Relaxed structures: Cu2ZnSnSe4

In Cu2ZnSnSe4, one Se atom in 16 was replaced by P, S or Br. All runs used one cell of 32 atoms, in which the atoms and the lattice relaxed.

P substituting for Se in Cu2ZnSnSe4 (I-42m), 1 in 16, relaxed in PBEsol (GPAW):
32
Lattice="-5.6453 -5.6453 -0.0009 -5.6217 5.6217 0 -5.6344 -0.0127 -11.3517" pbc="T T T"
Sn -8.461 -2.839 -11.343
Zn -5.634 -0.013 -11.331
Se -9.925 -1.367 -9.802
Se -12.611 1.318 -9.802
Se -6.973 1.352 -9.79
Se -9.891 4.27 -9.79
Cu -8.428 -0.033 -8.503
Cu -11.276 2.815 -8.503
Cu -11.197 -2.901 -8.434
Cu -14.145 0.046 -8.434
P -9.78 -4.159 -7.261
Se -12.738 -1.494 -7.219
Se -7.098 -1.476 -7.159
Se -9.8 1.443 -7.214
Zn -8.539 -2.917 -5.752
Sn -5.539 0.083 -5.779
Sn -11.266 -0.023 -5.667
Zn -8.447 2.796 -5.662
Se -4.195 -1.468 -4.163
Se -7.089 1.426 -4.163
Se -7.123 -4.176 -4.145
Se -9.797 -1.501 -4.145
Cu -5.645 -2.83 -2.852
Cu -8.452 -0.024 -2.852
Cu -2.818 -0.023 -2.86
Cu -5.645 2.804 -2.86
Se -4.291 1.331 -1.556
Se -6.995 -1.374 -1.535
Se -9.918 1.326 -1.535
Se -6.974 4.269 -1.525
Zn -5.636 -0.015 -0.006
Sn -2.826 2.796 0

S substituting for Se in Cu2ZnSnSe4 (I-42m), 1 in 16, relaxed in PBEsol (GPAW):
32
Lattice="-5.6496 -5.6496 -0.0019 -5.6577 5.6577 0 -5.6555 0.0022 -11.2736" pbc="T T T"
Sn -14.119 -2.804 -11.255
Zn -11.319 -0.003 -11.247
Se -9.965 -1.384 -9.729
Se -12.699 1.351 -9.729
Se -6.99 1.367 -9.731
Se -9.949 4.325 -9.731
Cu -8.488 0.003 -8.477
Cu -11.312 2.827 -8.477
Cu -11.233 -2.899 -8.356
Cu -14.214 0.083 -8.356
Se -12.769 -1.453 -7.188
Se -7.127 -1.469 -7.186
Se -9.836 1.479 -7.172
S -9.857 -4.199 -7.124
Zn -8.526 -2.868 -5.709
Sn -5.639 0.018 -5.673
Zn -8.472 2.843 -5.651
Sn -11.308 0.008 -5.64
Se -7.14 -4.168 -4.138
Se -9.825 -1.482 -4.138
Se -4.175 -1.45 -4.128
Se -7.108 1.483 -4.128
Cu -5.654 -2.816 -2.847
Cu -8.474 0.003 -2.847
Cu -2.828 0.015 -2.812
Cu -5.643 2.83 -2.812
Se -9.95 1.366 -1.556
Se -7.004 -1.346 -1.537
Se -4.297 1.361 -1.496
Se -7.008 4.307 -1.532
Zn -11.301 0.015 -0.005
Sn -8.483 2.832 -0.005

Br substituting for Se in Cu2ZnSnSe4 (I-42m), 1 in 16, relaxed in PBEsol (GPAW):
32
Lattice="-5.7184 -5.7184 0.0225 -5.6975 5.6975 0 -5.6851 0.0123 -11.317" pbc="T T T"
Zn -5.681 0.016 -11.289
Se -10.011 -1.324 -9.813
Se -12.719 1.383 -9.813
Se -7.068 1.356 -9.767
Se -10.039 4.327 -9.767
Cu -11.519 -2.704 -8.647
Cu -14.099 -0.124 -8.647
Cu -8.546 0 -8.458
Cu -11.395 2.849 -8.458
Br -9.829 -4.131 -7.239
Se -7.177 -1.48 -7.191
Se -9.925 1.47 -7.189
Se -12.908 -1.514 -7.142
Zn -8.573 2.821 -5.651
Zn -8.438 -2.74 -5.566
Sn -11.403 -0.008 -5.644
Sn -5.729 -0.031 -5.508
Se -7.221 -4.26 -4.094
Se -9.958 -1.524 -4.094
Se -4.169 -1.583 -4.044
Se -7.281 1.528 -4.044
Cu -5.731 -2.892 -2.808
Cu -8.59 -0.033 -2.808
Cu -2.859 -0.032 -2.804
Cu -5.729 2.838 -2.804
Se -7.077 -1.38 -1.528
Se -10.072 1.323 -1.501
Se -4.323 1.374 -1.548
Se -7.05 4.345 -1.499
Sn -8.559 -2.861 0.023
Zn -5.694 0.004 -0.038
Sn -8.56 2.835 -0.015
